Relaxed structures from a DFT study of interstitial W in InAs (F-43m)

They can include metastable forms and reference structures, such as a clean host or a free molecule. Learned potentials proposed many of the starting structures, and made any amorphous part.

A periodic cell (As27In27W, charge +3, atomic moments summing to 2.3 μB), relaxed in r2SCAN+rVV10:
55
Lattice="9.1235 0 -9.1235 0 9.1235 -9.1235 9.1235 9.1235 0" pbc="T T T"
In 12.113 12.132 -18.179
In 15.143 15.146 -18.19
In 18.152 18.15 -18.197
As 10.574 10.57 -16.651
As 13.629 13.626 -16.681
As 16.654 16.652 -16.672
In 15.129 12.126 -15.167
In 12.112 15.121 -15.175
In 18.168 15.119 -15.187
In 15.123 18.163 -15.177
In 10.727 10.714 -13.784
As 13.583 16.682 -13.651
As 10.57 7.59 -13.617
As 7.618 10.526 -13.578
As 13.6 10.574 -13.623
As 10.574 13.578 -13.632
As 16.675 13.609 -13.643
In 6.103 6.128 -12.217
W 9.129 9.077 -12.195
In 12.139 5.997 -12.092
In 15.147 9.024 -12.078
In 6.003 12.11 -12.072
In 18.196 12.108 -12.129
In 9.026 15.125 -12.082
In 12.294 12.305 -11.865
As 7.667 7.688 -10.732
As 10.518 10.52 -10.68
As 10.588 4.484 -10.612
As 13.622 7.528 -10.578
As 4.46 10.582 -10.606
As 16.687 10.575 -10.618
As 7.525 13.612 -10.577
As 10.565 16.679 -10.627
As 13.815 13.812 -10.493
In 9.16 6.129 -9.168
In 6.092 9.163 -9.152
In 12.126 9.047 -9.054
In 15.168 12.039 -9.099
In 9.02 12.106 -9.055
In 12.033 15.168 -9.102
As 7.442 4.683 -7.752
As 4.673 7.427 -7.734
As 13.631 10.62 -7.557
As 10.598 13.611 -7.575
As 10.592 7.561 -7.527
As 7.547 10.577 -7.519
In 8.814 3.182 -6.228
In 3.205 8.853 -6.24
In 6.051 6.043 -5.976
In 9.08 9.078 -6.014
In 12.107 12.122 -6.032
As 4.524 4.49 -4.529
As 7.568 7.554 -4.5
As 10.589 10.608 -4.526
In 12.08 9.083 -3.012

A periodic cell (As27In27W, charge +3, atomic moments summing to 2.4 μB), relaxed in r2SCAN+rVV10:
55
Lattice="9.1235 0 -9.1235 0 9.1235 -9.1235 9.1235 9.1235 0" pbc="T T T"
As 10.684 10.626 -16.753
As 13.676 13.658 -16.759
As 16.759 16.763 -16.722
As 10.694 7.503 -13.778
As 13.736 10.599 -13.756
As 16.728 13.656 -13.722
As 13.694 16.738 -13.662
As 7.733 10.636 -13.595
As 10.691 13.638 -13.631
In 9.138 8.829 -12.202
In 12.389 12.131 -12.163
W 9.058 12.309 -12.213
In 15.207 15.152 -12.217
As 10.529 10.669 -10.85
As 10.646 4.531 -10.688
As 13.659 7.616 -10.74
As 4.538 10.602 -10.659
As 16.742 10.639 -10.681
As 7.57 13.662 -10.693
As 7.566 7.508 -10.641
As 13.733 13.694 -10.61
As 10.672 16.752 -10.617
In 9.145 6.026 -9.162
In 6.089 9.102 -9.171
In 9.123 0.039 -9.143
In 6.132 3.015 -9.146
In 3.065 6.089 -9.139
In 12.197 9.121 -9.139
In 15.101 6.237 -9.046
In 9.139 12.153 -9.049
As 10.595 7.625 -7.672
As 7.58 10.622 -7.652
As 7.595 4.568 -7.624
As 4.57 7.615 -7.639
As 13.675 10.678 -7.646
As 10.663 13.697 -7.646
In 9.17 3.074 -6.223
In 12.242 6.219 -6.207
In 6.074 6.09 -6.131
In 3.052 9.105 -6.109
In 15.148 9.13 -6.135
In 9.119 9.154 -6.118
In 12.129 12.149 -6.119
In 6.105 12.166 -6.122
In 9.097 15.156 -6.127
As 4.546 4.559 -4.656
As 7.587 7.615 -4.637
As 10.632 10.641 -4.601
In 5.911 3.03 -3.088
In 3.047 6.019 -3.075
In 9.131 6.275 -3.063
In 6.122 9.131 -3.072
In 12.127 9.138 -3.076
In 9.125 12.155 -3.079
In 3.034 3.039 -0.049

A periodic cell (As27In27W, charge +2, atomic moments summing to 1.6 μB), relaxed in r2SCAN+rVV10:
55
Lattice="9.1235 0 -9.1235 0 9.1235 -9.1235 9.1235 9.1235 0" pbc="T T T"
As 10.548 10.581 -16.76
As 13.702 13.757 -16.706
As 16.884 16.829 -16.556
W 9.107 9.3 -15.118
As 10.446 7.577 -13.902
As 13.631 10.641 -13.686
As 16.64 13.582 -13.67
As 10.667 13.725 -13.673
As 13.657 16.738 -13.665
As 7.53 10.651 -13.646
In 12.164 12.192 -12.162
In 15.207 15.219 -12.195
In 12.095 6.175 -12.119
In 9.116 9.161 -12.058
As 7.578 7.6 -10.653
As 16.636 10.667 -10.689
As 13.677 13.725 -10.666
As 10.634 16.707 -10.698
As 10.57 4.598 -10.646
As 13.671 7.626 -10.63
As 4.511 10.682 -10.643
As 10.676 10.654 -10.645
As 7.605 13.737 -10.644
In 12.195 3.199 -9.151
In 6.051 9.148 -9.165
In 9.055 12.114 -9.188
In 12.122 15.203 -9.151
In 9.091 6.116 -9.098
In 15.234 6.167 -9.11
In 12.152 9.117 -9.107
In 15.176 12.2 -9.141
As 4.533 7.598 -7.667
As 10.659 13.572 -7.702
As 7.546 4.592 -7.612
As 10.615 7.626 -7.599
As 7.56 10.632 -7.63
As 13.663 10.678 -7.633
In 9.104 3.209 -6.062
In 6.037 6.125 -6.093
In 12.15 6.133 -6.093
In 3.106 9.119 -6.111
In 9.091 9.148 -6.098
In 15.067 9.164 -6.075
In 6.012 12.117 -6.125
In 12.154 12.15 -6.064
In 9.07 14.882 -6.149
As 4.458 4.656 -4.59
As 7.569 7.624 -4.593
As 10.611 10.648 -4.574
In 3.013 0.038 -3.053
In 9.086 6.108 -3.09
In 6.035 9.109 -3.073
In 5.938 3.235 -2.97
In 9.117 12.147 -3.032
In 9.075 9.131 -0.194

A periodic cell (As27In27W, charge +2, atomic moments summing to 1.6 μB), relaxed in r2SCAN+rVV10:
55
Lattice="9.1235 0 -9.1235 0 9.1235 -9.1235 9.1235 9.1235 0" pbc="T T T"
As 13.58 13.793 -16.926
As 10.619 10.581 -16.685
As 16.774 16.745 -16.689
In 15.174 12.241 -15.198
In 12.128 15.241 -15.11
As 10.63 7.606 -13.683
As 7.588 10.642 -13.706
As 13.657 10.68 -13.699
As 10.631 13.658 -13.704
As 16.705 13.724 -13.693
As 13.68 16.755 -13.696
In 9.09 3.118 -12.162
In 9.102 9.129 -12.186
In 15.233 9.237 -12.188
In 12.154 12.179 -12.159
In 15.159 15.201 -12.18
As 7.556 7.62 -10.695
As 4.596 10.587 -10.686
As 10.632 10.624 -10.677
As 7.697 13.618 -10.717
As 10.639 16.723 -10.653
As 13.732 7.465 -10.6
As 16.737 10.684 -10.616
As 13.659 13.693 -10.65
As 10.781 4.611 -10.492
In 3.036 6.097 -9.129
In 8.916 6.09 -9.115
W 12.059 6.228 -9.109
In 6.086 9.108 -9.103
In 12.133 9.186 -9.138
In 3.064 11.939 -9.097
In 9.167 12.148 -9.117
In 15.144 12.155 -9.141
In 6.346 15.166 -9.147
As 7.54 4.51 -7.593
As 4.557 7.596 -7.605
As 10.509 7.557 -7.573
As 13.662 10.618 -7.605
As 7.555 10.705 -7.628
As 10.653 13.69 -7.617
In 9.111 3.033 -6.096
In 0.027 6.062 -6.078
In 6.077 6.098 -6.087
In 3.066 9.098 -6.061
In 15.201 9.125 -6.099
In 12.15 12.166 -6.108
In 9.019 9.3 -5.978
As 4.583 4.521 -4.598
As 7.577 7.614 -4.552
As 10.652 10.71 -4.52
In 3.09 6.099 -3.176
In 6.083 3.034 -3.051
In 9.152 6.107 -3.081
In 12.131 9.118 -3.052
In 9.122 9.116 -0.026

A periodic cell (As27In27W, charge +1, atomic moments summing to 2.3 μB), relaxed in r2SCAN+rVV10:
55
Lattice="9.1235 0 -9.1235 0 9.1235 -9.1235 9.1235 9.1235 0" pbc="T T T"
As 16.793 16.646 -16.806
As 10.56 10.586 -16.642
As 13.663 13.744 -16.614
In 15.172 12.127 -15.194
In 9.019 12.1 -15.109
As 10.715 7.52 -13.74
As 13.667 10.618 -13.667
As 10.585 13.639 -13.651
As 16.792 13.582 -13.727
As 13.884 16.707 -13.743
As 7.472 10.462 -13.564
In 9.309 9.077 -12.22
In 12.149 12.145 -12.16
In 15.265 14.99 -12.193
In 15.179 9.095 -12.147
W 5.791 8.899 -11.846
As 7.675 7.566 -10.817
As 10.608 16.649 -10.661
As 10.565 4.584 -10.59
As 13.66 7.566 -10.632
As 10.648 10.635 -10.619
As 16.711 10.609 -10.638
As 4.328 10.825 -10.582
As 7.554 13.627 -10.629
As 13.676 13.643 -10.642
In 12.141 9.083 -9.118
In 5.908 9.208 -9.069
In 9.089 12.129 -9.118
In 15.196 12.133 -9.125
In 6.044 15.166 -9.123
In 12.159 15.181 -9.133
In 9.046 6.094 -9.028
In 11.991 3.179 -8.88
As 7.549 4.509 -7.554
As 4.544 7.56 -7.602
As 10.6 7.613 -7.569
As 7.549 10.619 -7.615
As 13.655 10.624 -7.628
As 10.65 13.628 -7.625
In 15.269 9.085 -6.287
In 6.045 6.055 -6.056
In 3.069 9.098 -6.087
In 9.049 9.11 -6.069
In 12.143 12.114 -6.075
In 9.146 15.161 -6.103
In 12.076 6.119 -5.996
As 4.517 4.524 -4.566
As 10.62 10.591 -4.567
As 7.558 7.572 -4.547
In 0.026 2.982 -2.998
In 5.99 3.045 -3.004
In 3.029 6.025 -3
In 9.047 6.031 -3.034
In 12.065 9.121 -2.967
In 9.144 9.1 -0.043

A periodic cell (As27In27W, charge +1, atomic moments summing to 2.4 μB), relaxed in r2SCAN+rVV10:
55
Lattice="9.1235 0 -9.1235 0 9.1235 -9.1235 9.1235 9.1235 0" pbc="T T T"
As 10.631 10.614 -16.728
As 13.666 13.666 -16.739
As 16.717 16.688 -16.739
In 15.147 18.029 -15.167
As 10.664 7.572 -13.734
As 13.69 10.636 -13.711
As 7.439 10.674 -13.691
As 10.631 13.664 -13.672
As 16.726 13.665 -13.72
As 13.607 16.626 -13.638
In 9.163 9.152 -12.252
In 18.206 12.148 -12.182
In 12.194 12.162 -12.188
In 9.126 15.196 -12.158
In 15.217 15.159 -12.186
In 12.135 18.214 -12.14
In 6.037 12.155 -11.997
As 7.58 7.657 -10.751
As 10.694 4.521 -10.742
As 13.705 7.56 -10.707
As 16.72 10.632 -10.665
As 10.646 10.652 -10.691
As 13.702 13.673 -10.653
As 4.499 10.598 -10.592
As 7.623 13.691 -10.614
As 10.624 16.702 -10.608
In 9.226 6.183 -9.353
In 6.194 3.122 -9.205
In 12.166 9.097 -9.231
In 12.126 3.034 -9.107
In 15.182 6.067 -9.128
In 6.095 9.113 -9.128
In 18.213 9.125 -9.119
In 9.132 12.138 -9.13
In 12.186 15.186 -9.13
As 10.653 7.602 -7.662
As 7.755 4.758 -7.615
As 4.564 7.596 -7.623
As 7.608 10.627 -7.618
As 10.642 13.676 -7.63
As 13.51 10.497 -7.394
W 6.23 2.807 -6.509
In 9.178 3.076 -6.146
In 12.113 6.044 -6.124
In 6.138 6.174 -6.106
In 3.056 9.117 -6.1
In 9.122 9.093 -6.12
In 6.078 12.153 -6.11
In 9.125 15.182 -6.106
In 11.988 12.123 -6.027
As 4.685 4.413 -4.696
As 7.63 7.614 -4.537
As 10.573 10.578 -4.508
In 3.112 6.032 -3.154
In 6.08 9.131 -3.064

A periodic cell (As27In27W, charge +1, atomic moments summing to 0.7 μB), relaxed in r2SCAN+rVV10:
55
Lattice="9.1235 0 -9.1235 0 9.1235 -9.1235 9.1235 9.1235 0" pbc="T T T"
As 10.591 10.546 -16.742
As 13.68 13.697 -16.705
As 16.775 16.725 -16.699
In 6.146 9.025 -15.143
As 10.536 13.616 -13.815
As 10.681 7.607 -13.686
As 13.675 10.628 -13.742
As 16.742 13.68 -13.703
As 13.637 16.716 -13.693
As 7.182 10.865 -13.567
In 9.098 9.259 -12.314
In 12.103 12.16 -12.285
In 15.214 15.214 -12.206
In 3.036 9.106 -12.127
In 5.969 11.993 -11.503
As 7.598 7.682 -10.752
As 16.747 10.559 -10.799
As 13.602 13.702 -10.776
As 10.723 4.565 -10.742
As 13.731 7.606 -10.682
As 10.622 10.68 -10.703
As 10.555 16.639 -10.748
As 7.64 13.711 -10.489
As 4.351 10.436 -10.28
In 15.267 12.218 -9.464
In 9.288 6.272 -9.323
In 12.198 9.199 -9.238
In 12.117 15.201 -9.197
In 15.19 6.136 -9.068
In 9.184 12.142 -9.061
In 12.042 3.103 -8.998
In 6.145 9.007 -9.005
As 7.701 4.531 -7.907
As 4.517 7.506 -7.612
As 10.721 7.674 -7.648
As 7.625 10.626 -7.575
As 13.857 10.735 -7.572
As 10.7 13.682 -7.577
W 6.213 3.13 -6.341
In 9.052 2.905 -6.189
In 6.007 5.955 -6.205
In 0.047 6.074 -6.063
In 12.117 6.07 -6.103
In 3.053 9.092 -6.119
In 9.128 9.072 -6.094
In 6.088 12.163 -6.09
In 3.024 3.092 -6
As 7.548 7.481 -4.697
As 10.666 10.586 -4.579
As 4.833 4.169 -4.414
In 3.197 6.065 -3.159
In 6.083 9.051 -3.178
In 9.026 5.977 -3.131
In 9.166 12.159 -3.091
In 9.101 9.08 -0.079

A periodic cell (As27In27W, charge +1, atomic moments summing to 3.7 μB), relaxed in r2SCAN+rVV10:
55
Lattice="9.1235 0 -9.1235 0 9.1235 -9.1235 9.1235 9.1235 0" pbc="T T T"
As 10.643 10.609 -16.755
As 16.713 16.71 -16.751
As 13.684 13.659 -16.742
In 9.194 12.162 -15.259
In 12.162 15.158 -15.217
In 15.167 18.137 -15.204
As 10.64 7.576 -13.733
As 7.519 10.633 -13.693
As 13.684 10.615 -13.709
As 10.645 13.653 -13.686
As 16.717 13.66 -13.718
As 13.641 16.675 -13.67
In 9.153 9.105 -12.189
In 12.177 12.133 -12.187
In 9.122 15.174 -12.181
In 15.205 15.168 -12.192
In 12.136 18.215 -12.164
In 6.055 12.119 -12.044
As 10.694 4.506 -10.723
As 7.581 7.605 -10.702
As 13.699 7.58 -10.662
As 10.647 10.633 -10.662
As 16.729 10.614 -10.671
As 13.675 13.664 -10.672
As 4.522 10.571 -10.612
As 7.608 13.673 -10.643
As 10.622 16.692 -10.649
In 9.286 6.199 -9.307
In 12.168 9.104 -9.154
In 15.249 12.177 -9.213
In 12.161 15.178 -9.15
In 6.081 9.08 -9.114
In 3.042 12.144 -9.122
In 9.111 12.128 -9.14
In 6.076 15.182 -9.132
As 7.721 4.707 -7.736
As 4.532 7.572 -7.623
As 10.673 7.601 -7.594
As 7.592 10.613 -7.621
As 10.606 13.682 -7.645
As 13.674 10.659 -7.545
W 6.289 3.151 -6.293
In 6.086 6.127 -6.117
In 3.04 9.11 -6.102
In 9.08 9.078 -6.104
In 6.076 12.137 -6.103
In 12.007 12.132 -6.086
In 9.098 15.191 -6.109
As 4.571 4.439 -4.605
As 7.59 7.567 -4.555
As 10.584 10.572 -4.555
In 3.066 6.091 -3.088
In 6.076 9.111 -3.06
In 9.098 12.145 -3.071
In 9.111 9.106 -0.013

A periodic cell (As27In27W, charge +2, atomic moments summing to 1.6 μB), relaxed in r2SCAN+rVV10:
55
Lattice="9.1235 0 -9.1235 0 9.1235 -9.1235 9.1235 9.1235 0" pbc="T T T"
As 10.621 10.583 -16.753
As 16.769 16.632 -16.762
As 13.676 13.649 -16.747
In 9.203 12.152 -15.252
In 15.221 17.977 -15.193
As 7.402 10.696 -13.796
As 10.639 7.605 -13.717
As 13.681 10.625 -13.732
As 16.731 13.648 -13.704
As 10.626 13.673 -13.712
As 13.637 16.624 -13.664
In 9.136 9.165 -12.196
In 12.151 12.13 -12.231
In 15.23 15.156 -12.174
In 12.161 18.209 -12.18
In 12.16 6.175 -12.132
In 6.058 12.108 -11.933
As 10.664 4.546 -10.682
As 7.581 7.628 -10.703
As 16.741 10.577 -10.72
As 10.641 10.659 -10.677
As 13.632 13.673 -10.707
As 10.617 16.7 -10.68
As 13.728 7.628 -10.64
As 4.492 10.56 -10.577
As 7.638 13.683 -10.621
In 15.229 12.167 -9.344
In 9.241 6.234 -9.24
In 12.183 9.187 -9.17
In 12.143 15.192 -9.167
In 12.124 3.03 -9.105
In 6.093 9.091 -9.107
In 9.13 12.13 -9.118
As 7.643 4.504 -7.742
As 4.531 7.567 -7.642
As 10.699 7.65 -7.611
As 7.596 10.627 -7.616
As 10.651 13.668 -7.636
As 13.848 10.67 -7.471
W 6.107 3.146 -6.194
In 6.084 6.13 -6.152
In 12.146 6.036 -6.134
In 3.046 9.105 -6.106
In 9.108 9.107 -6.117
In 6.083 12.151 -6.105
In 9.151 15.154 -6.068
In 12.038 12.169 -6.05
As 4.613 4.423 -4.551
As 7.606 7.562 -4.607
As 10.623 10.583 -4.56
In 9.108 6.059 -3.074
In 6.073 9.096 -3.119
In 9.134 12.155 -3.063
In 6.059 6.045 -0.013
In 9.102 9.088 -0.029

A periodic cell (As27In27W), relaxed in r2SCAN+rVV10:
55
Lattice="9.1235 0 -9.1235 0 9.1235 -9.1235 9.1235 9.1235 0" pbc="T T T"
In 15.215 15.225 -18.19
As 10.616 10.549 -16.763
As 13.662 13.671 -16.73
As 16.746 16.743 -16.691
In 15.192 18.121 -15.113
As 10.494 13.498 -13.813
As 10.677 7.648 -13.68
As 13.704 10.651 -13.686
As 16.747 13.686 -13.72
As 13.563 16.626 -13.731
As 7.158 10.787 -13.536
In 9.127 9.357 -12.33
In 12.174 12.228 -12.213
In 15.194 15.208 -12.227
In 12.106 18.154 -12.153
In 5.902 11.968 -11.561
As 10.798 4.572 -10.86
As 7.578 7.757 -10.849
As 10.676 10.707 -10.663
As 16.768 10.666 -10.691
As 13.74 13.68 -10.662
As 10.535 16.571 -10.731
As 13.771 7.634 -10.646
As 7.612 13.657 -10.521
As 4.307 10.392 -10.332
In 9.319 6.312 -9.556
In 6.398 3.29 -9.186
In 12.216 9.178 -9.199
In 12.159 15.186 -9.179
In 12.034 3.092 -9.06
In 6.121 9.011 -9.038
In 9.184 12.155 -9.048
As 7.998 4.875 -7.754
As 10.685 7.626 -7.707
As 4.518 7.534 -7.591
As 7.616 10.609 -7.591
As 13.721 10.696 -7.496
As 10.7 13.693 -7.548
W 6.128 3.035 -6.362
In 8.928 2.857 -6.325
In 6.029 5.883 -6.309
In 12.018 5.978 -6.131
In 0.041 6.108 -6.067
In 9.065 8.977 -6.122
In 3.076 9.136 -6.091
In 6.085 12.155 -6.098
In 2.973 3.08 -5.918
As 7.48 7.458 -4.662
As 10.605 10.516 -4.603
As 4.777 4.229 -4.395
In 9.01 5.926 -3.165
In 3.282 6.14 -3.214
In 6.146 9.119 -3.095
In 9.167 12.141 -3.116
In 9.117 9.067 -0.082

A periodic cell (As27In27W, charge -1, atomic moments summing to 0.8 μB), relaxed in r2SCAN+rVV10:
55
Lattice="9.1235 0 -9.1235 0 9.1235 -9.1235 9.1235 9.1235 0" pbc="T T T"
As 10.731 10.507 -16.833
As 13.663 13.695 -16.736
As 16.721 16.791 -16.704
In 9.139 6.147 -15.214
As 10.538 13.477 -13.815
As 13.598 16.67 -13.761
As 10.679 7.659 -13.69
As 13.716 10.665 -13.662
As 16.733 13.708 -13.735
As 7.264 10.839 -13.544
In 9.157 9.361 -12.302
In 12.22 12.274 -12.168
In 15.181 15.23 -12.225
In 12.072 18.113 -12.166
In 5.863 11.972 -11.665
As 10.78 4.547 -10.883
As 7.604 7.752 -10.852
As 16.79 10.654 -10.678
As 10.548 16.495 -10.73
As 13.709 7.648 -10.643
As 10.698 10.733 -10.645
As 7.548 13.652 -10.556
As 13.849 13.653 -10.6
As 4.314 10.383 -10.393
In 9.266 6.22 -9.542
In 12.191 15.131 -9.168
In 9.156 18.163 -9.224
In 12.087 3.105 -9.113
In 6.555 3.262 -9.071
In 15.203 6.137 -9.087
In 6.116 9.009 -9.072
In 12.256 9.256 -9.116
In 9.142 12.172 -9.079
As 10.674 7.629 -7.739
As 4.528 7.53 -7.603
As 7.599 10.598 -7.603
As 10.645 13.7 -7.556
As 8.152 5.031 -7.508
As 13.638 10.835 -7.404
In 9.031 2.784 -6.427
W 6.301 3.117 -6.367
In 5.96 5.874 -6.253
In 12.012 6.011 -6.128
In 8.991 8.89 -6.146
In 3.118 9.129 -6.079
In 6.078 12.159 -6.107
In 6.048 0.002 -6.044
In 11.9 12.067 -5.923
As 7.423 7.431 -4.62
As 4.626 4.171 -4.476
As 10.451 10.414 -4.549
In 9.001 5.882 -3.189
In 3.262 6.106 -3.23
In 6.134 9.118 -3.053
In 9.122 12.136 -3.123

A periodic cell (As27In27W, charge -1, atomic moments summing to 2.3 μB), relaxed in r2SCAN+rVV10:
55
Lattice="9.1235 0 -9.1235 0 9.1235 -9.1235 9.1235 9.1235 0" pbc="T T T"
As 10.714 10.546 -16.804
As 13.638 13.653 -16.765
As 16.67 16.721 -16.735
In 9.14 11.952 -15.335
In 14.969 18.012 -15.175
As 10.644 7.643 -13.733
As 7.207 10.582 -13.689
As 13.721 10.639 -13.667
As 10.601 13.469 -13.683
As 16.717 13.695 -13.743
As 13.473 16.504 -13.679
In 9.128 9.314 -12.319
In 9.067 15.052 -12.241
In 15.178 15.191 -12.194
In 12.044 18.111 -12.168
In 15.255 9.179 -12.096
In 12.272 12.201 -12.1
In 5.913 12.074 -12.01
As 10.709 4.565 -10.819
As 7.587 7.737 -10.85
As 10.693 10.656 -10.65
As 16.827 10.699 -10.661
As 13.701 7.642 -10.635
As 4.388 10.516 -10.606
As 7.541 13.605 -10.644
As 13.859 13.625 -10.554
As 10.563 16.556 -10.643
In 9.138 6.181 -9.444
In 12.1 3.051 -9.171
In 6.068 9.092 -9.176
In 9.112 18.191 -9.154
In 12.255 9.215 -9.061
In 9.123 12.13 -9.136
In 12.202 15.115 -9.148
In 6.557 3.253 -9.016
As 10.652 7.598 -7.725
As 4.544 7.581 -7.649
As 7.578 10.595 -7.634
As 10.628 13.657 -7.607
As 13.76 10.74 -7.439
As 8.183 5.144 -7.273
W 6.474 3.25 -6.351
In 11.962 5.932 -6.153
In 9.028 8.951 -6.156
In 6.07 6.152 -6.132
In 3.104 9.121 -6.096
In 6.068 12.15 -6.12
In 9.118 15.229 -6.126
In 11.995 12.03 -6.046
As 4.564 4.417 -4.637
As 10.514 10.475 -4.587
As 7.535 7.571 -4.488
In 3.143 6.141 -3.152
In 9.144 12.153 -3.15
In 6.064 6.058 -0.02

A periodic cell (As64In64W, charge +1, atomic moments summing to 2.4 μB), relaxed in r2SCAN+rVV10:
129
Lattice="-12.1647 0 12.1647 0 12.1647 12.1647 -12.1647 12.1647 0" pbc="T T T"
In -9.094 6.053 3.049
As -13.668 13.667 4.543
As -7.615 7.624 4.552
As -10.64 10.647 4.55
As -4.443 4.747 4.72
W -5.931 2.799 5.555
In -0.025 6.08 6.072
In -6.066 6.242 6.137
In -9.135 9.138 6.083
In -12.146 12.158 6.079
In -6.085 12.164 6.078
In -15.058 15.252 6.065
As -7.515 4.467 7.491
As -16.831 13.764 7.545
As -10.637 7.595 7.592
As -13.682 10.639 7.579
As -7.601 10.643 7.601
As -10.647 13.69 7.599
As -4.538 7.67 7.683
As -13.65 16.736 7.671
In -9.09 6.055 9.063
In -12.159 9.118 9.119
In -0.016 9.119 9.133
In -15.183 12.18 9.08
In -9.129 12.161 9.104
In -15.213 18.25 9.15
In -12.213 3.052 9.171
In -18.242 9.085 9.164
In -6.095 9.16 9.168
In -21.315 12.154 9.164
In -18.278 15.217 9.235
In -12.126 15.202 9.159
As -10.623 4.568 10.617
As -13.689 7.609 10.631
As -7.612 7.582 10.626
As -10.644 10.646 10.633
As -16.73 10.681 10.604
As -4.538 10.65 10.647
As -13.696 13.693 10.633
As -7.608 13.688 10.617
As -19.801 13.668 10.685
As -16.721 16.74 10.68
As -10.632 16.75 10.656
As -13.688 19.766 10.666
In -12.138 6.1 12.131
In -9.132 9.108 12.143
In -15.203 9.16 12.125
In -12.175 12.161 12.147
In -6.088 12.163 12.113
In -9.111 15.208 12.14
In -9.154 3.047 12.183
In -6.104 6.088 12.182
In -18.244 12.154 12.174
In -15.209 15.195 12.181
In -12.165 18.249 12.183
In -15.211 21.285 12.182
In -9.145 21.274 12.188
In -12.189 24.309 12.188
As -13.656 4.535 13.631
As -16.753 7.64 13.631
As -7.578 10.629 13.649
As -4.527 13.673 13.588
As -10.649 7.612 13.685
As -19.77 10.637 13.679
As -13.683 10.644 13.677
As -22.821 13.675 13.685
As -16.732 13.679 13.692
As -10.658 13.709 13.654
As -19.782 16.723 13.693
As -13.69 16.722 13.688
As -7.582 16.729 13.657
As -10.641 19.748 13.72
As -16.735 19.759 13.69
As -13.707 22.804 13.719
In -15.184 6.106 15.057
In -9.149 12.135 15.102
In -5.993 15.216 15.065
In -12.154 3.044 15.2
In -9.136 6.086 15.203
In -18.244 9.136 15.204
In -12.178 9.118 15.209
In -21.282 12.166 15.196
In -15.201 12.159 15.198
In -3.081 12.192 15.203
In -18.256 15.203 15.207
In -12.178 15.199 15.207
In -15.218 18.234 15.207
In -18.264 21.265 15.204
In -12.173 21.28 15.219
As -13.721 7.572 16.699
As -16.725 10.645 16.724
As -10.638 10.653 16.703
As -19.772 13.682 16.725
As -13.688 13.679 16.727
As -22.821 16.731 16.727
As -16.735 16.72 16.727
As -10.665 16.735 16.717
As -19.784 19.767 16.732
As -13.701 19.759 16.727
As -16.727 22.785 16.71
As -7.831 13.531 16.95
In -15.21 9.115 18.231
In -9.155 9.116 18.238
In -12.171 12.151 18.234
In -21.293 15.206 18.238
In -15.209 15.205 18.244
In -18.258 18.241 18.241
In -12.179 18.253 18.246
In -15.215 21.273 18.247
In -9.317 15.185 18.332
In -18.308 24.129 18.277
As -13.682 10.624 19.748
As -16.727 13.683 19.759
As -19.778 16.727 19.76
As -13.687 16.725 19.764
As -22.838 19.769 19.759
As -16.742 19.768 19.763
As -10.735 13.645 19.861
As -19.817 22.737 19.851
In -15.201 12.153 21.256
In -18.247 15.209 21.268
In -21.299 18.256 21.266
In -15.203 18.256 21.264
As -13.693 13.653 22.807
As -16.727 16.738 22.779
As -19.797 19.763 22.817
As -22.832 22.79 22.837
In -15.194 15.211 24.262
In -18.25 18.251 24.29
